Relaxed structures: Cd2SSe

In Cd2SSe, one Se atom in 7 was replaced by P or Sb. All runs used one cell of 28 atoms, in which the atoms and the lattice relaxed.

P substituting for Se in Cd2SSe (R3m), 1 in 7, relaxed in PBE (VASP):
{"group": "R3", "cell": {"a": 11.267, "c": 21.122}, "sites": [["Cd", "3a", 0, 0, 0.0032], ["Cd", "3a", 0, 0, 0.5047], ["Cd", "9b", 0.0442, 0.8202, 0.17], ["Cd", "9b", 0.0497, 0.8098, 0.6631], ["Cd", "9b", 0.1424, 0.4285, 0.9966], ["Cd", "9b", 0.1429, 0.4275, 0.5036], ["P", "3a", 0, 0, 0.1228], ["S", "3a", 0, 0, 0.6258], ["S", "9b", 0.0476, 0.809, 0.2919], ["S", "9b", 0.1432, 0.4298, 0.6246], ["Se", "9b", 0.049, 0.8086, 0.7905], ["Se", "9b", 0.1445, 0.4268, 0.1241]]}

Sb substituting for Se in Cd2SSe (R3m), 1 in 7, spin-polarized, relaxed in PBE (VASP):
{"group": "R3", "cell": {"a": 11.348, "c": 21.321}, "sites": [["Cd", "3a", 0, 0, 0.0081], ["Cd", "3a", 0, 0, 0.4951], ["Cd", "9b", 0.0472, 0.2407, 0.1647], ["Cd", "9b", 0.0486, 0.2391, 0.6702], ["Cd", "9b", 0.1381, 0.7147, 0.4918], ["Cd", "9b", 0.1461, 0.7186, 0.0024], ["S", "3a", 0, 0, 0.3744], ["S", "9b", 0.0473, 0.2408, 0.0445], ["S", "9b", 0.1406, 0.7153, 0.3716], ["Sb", "3a", 0, 0, 0.8787], ["Se", "9b", 0.0497, 0.2372, 0.5434], ["Se", "9b", 0.1432, 0.7136, 0.876]]}
